Relaxed structures: Mo4SSe3Te4

One point defect at a time was put into Mo4SSe3Te4: S-on-Mo antisite (next to 2 S, 2 Se and 2 Te); Se-on-Mo antisite (next to 2 S, 2 Se and 2 Te); Te vacancy (site 2 of 4). The perfect cell has 24 atoms. Its lattice was held, and the atoms relaxed.

A neutral S-on-Mo antisite (next to 2 S, 2 Se and 2 Te) in Mo4SSe3Te4 (P1), 24-atom cell, relaxed in r2SCAN+rVV10:
24
Lattice="-1.1783 -3.4019 5.7611 -1.1783 3.4019 5.7611 -13.9793 1.7009 -0.0694" pbc="T T T"
Mo -3.928 -0.002 1.262
Se -12.301 1.698 2.394
Se -5.883 0.01 2.839
Se -9.349 1.696 2.96
Te -2.462 0.002 3.537
Mo -4.501 -1.697 4.092
Mo -4.498 1.701 4.102
Mo -11.224 1.698 4.747
Te -13.323 -0.08 5.167
Te -13.309 3.501 5.163
Te -6.706 -1.698 5.674
Te -6.723 1.702 5.665
S -10.088 0.022 5.866
S -10.082 3.367 5.868
Te -3.106 -1.709 6.401
Te -3.099 1.713 6.406
Mo -5.096 0.006 7.014
Mo -11.839 0.305 7.456
Se -14.018 1.698 7.499
Mo -11.838 3.088 7.454
Se -7.053 -0.006 8.595
Se -9.957 1.694 8.551
Te -3.651 0.003 9.292
S -11.997 1.698 9.429

A neutral S-on-Mo antisite (next to 2 S, 2 Se and 2 Te) in Mo4SSe3Te4 (P1), 24-atom cell, relaxed in rVV10 (doubtful: it relaxed to a cell whose proportions differ from the given one's by over 8%):
24
Lattice="-1.1886 -3.4561 5.8507 -1.1886 3.4561 5.8507 -13.9974 1.728 -0.0492" pbc="T T T"
Mo -3.941 -0.001 1.29
Se -12.334 1.723 2.446
Se -5.921 0.014 2.898
Se -9.337 1.723 3.017
Te -2.445 0.002 3.599
Mo -4.516 -1.723 4.169
Mo -4.511 1.729 4.18
Mo -11.237 1.728 4.841
Te -13.367 -0.077 5.249
Te -13.361 3.544 5.246
Te -6.76 -1.724 5.775
Te -6.775 1.73 5.765
S -10.09 0.026 5.969
S -10.084 3.423 5.971
Te -3.095 -1.738 6.512
Te -3.088 1.743 6.518
Mo -5.116 0.007 7.132
Mo -11.861 0.317 7.579
Se -14.084 1.724 7.647
Mo -11.858 3.128 7.574
Se -7.099 -0.008 8.742
Se -9.94 1.719 8.683
Te -3.645 0.004 9.445
S -12.032 1.724 9.578

A neutral Se-on-Mo antisite (next to 2 S, 2 Se and 2 Te) in Mo4SSe3Te4 (P1), 24-atom cell, relaxed in r2SCAN+rVV10:
24
Lattice="-1.1783 -3.4019 5.7611 -1.1783 3.4019 5.7611 -13.9793 1.7009 -0.0694" pbc="T T T"
Mo -3.927 -0.002 1.216
Se -12.393 1.76 2.268
Se -5.885 0.003 2.798
Se -9.237 1.767 2.897
Te -2.47 0.009 3.484
Mo -4.493 -1.694 4.057
Mo -4.497 1.706 4.055
Mo -11.245 1.746 4.556
Te -13.446 0.217 5.158
Te -13.341 3.369 5.187
Te -6.703 -1.696 5.627
Te -6.706 1.692 5.625
S -10.193 0.011 5.714
S -9.885 3.276 5.941
Te -3.1 -1.703 6.371
Te -3.097 1.703 6.366
Mo -5.095 0.001 6.985
Mo -11.833 0.126 7.374
Mo -11.788 3.438 7.409
Se -13.613 1.837 8.011
Se -10.232 1.797 8.523
Se -7.06 0.005 8.561
Te -3.643 0.006 9.26
Se -12.146 1.038 9.988

A neutral Se-on-Mo antisite (next to 2 S, 2 Se and 2 Te) in Mo4SSe3Te4 (P1), 24-atom cell, relaxed in rVV10 (doubtful: it relaxed to a cell whose proportions differ from the given one's by over 8%):
24
Lattice="-1.1886 -3.4561 5.8507 -1.1886 3.4561 5.8507 -13.9974 1.728 -0.0492" pbc="T T T"
Mo -3.939 0.002 1.245
Se -12.436 1.787 2.32
Se -5.923 0.007 2.857
Se -9.226 1.791 2.954
Te -2.452 0.012 3.546
Mo -4.507 -1.717 4.136
Mo -4.509 1.736 4.132
Mo -11.269 1.769 4.649
Te -13.496 0.193 5.243
Te -13.404 3.432 5.279
Te -6.756 -1.719 5.729
Te -6.755 1.721 5.727
S -10.191 0.019 5.815
S -9.886 3.318 6.051
Te -3.086 -1.728 6.484
Te -3.085 1.735 6.479
Mo -5.115 0.004 7.105
Mo -11.855 0.128 7.493
Mo -11.81 3.494 7.535
Se -13.674 1.866 8.133
Se -10.211 1.826 8.65
Se -7.107 0.007 8.71
Te -3.635 0.01 9.414
Se -12.168 1.045 10.141

A neutral Te vacancy (site 2 of 4) in Mo4SSe3Te4 (P1), 24-atom cell, relaxed in r2SCAN+rVV10:
23
Lattice="-1.1783 -3.4019 5.7611 -1.1783 3.4019 5.7611 -13.9793 1.7009 -0.0694" pbc="T T T"
Mo -3.852 -0.103 1.134
Se -12.47 1.701 2.289
Se -5.79 0.037 2.743
Se -9.27 1.703 2.928
Te -2.416 -0.004 3.458
Mo -4.434 -1.7 4.022
Mo -4.466 1.7 4.112
Mo -11.275 1.703 4.528
Te -13.315 0.001 5.11
Te -13.32 3.402 5.125
Te -6.612 -1.701 5.648
Te -6.717 1.701 5.571
S -10.067 0 5.784
S -10.065 3.403 5.787
Te -3.048 -1.701 6.331
Mo -5.031 0.102 6.895
Mo -11.87 0.001 7.414
Mo -11.864 3.401 7.419
Se -13.648 1.702 8.051
Se -6.968 -0.037 8.505
Se -10.445 1.699 8.693
Te -3.595 0.004 9.22
Mo -12.454 1.699 10.289

A neutral Te vacancy (site 2 of 4) in Mo4SSe3Te4 (P1), 24-atom cell, relaxed in rVV10 (doubtful: it relaxed to a cell whose proportions differ from the given one's by over 8%):
23
Lattice="-1.1886 -3.4561 5.8507 -1.1886 3.4561 5.8507 -13.9974 1.728 -0.0492" pbc="T T T"
Mo -3.857 -0.116 1.156
Se -12.511 1.728 2.339
Se -5.826 0.036 2.798
Se -9.253 1.731 2.984
Te -2.396 -0.003 3.517
Mo -4.445 -1.728 4.094
Mo -4.48 1.727 4.197
Mo -11.291 1.731 4.612
Te -13.365 0.001 5.203
Te -13.373 3.456 5.22
Te -6.656 -1.729 5.747
Te -6.778 1.727 5.668
S -10.07 0 5.883
S -10.068 3.457 5.887
Te -3.035 -1.729 6.44
Mo -5.046 0.113 7.007
Mo -11.89 0.001 7.54
Mo -11.884 3.456 7.546
Se -13.7 1.729 8.19
Se -7.014 -0.037 8.649
Se -10.438 1.726 8.84
Te -3.586 0.002 9.369
Mo -12.48 1.726 10.463
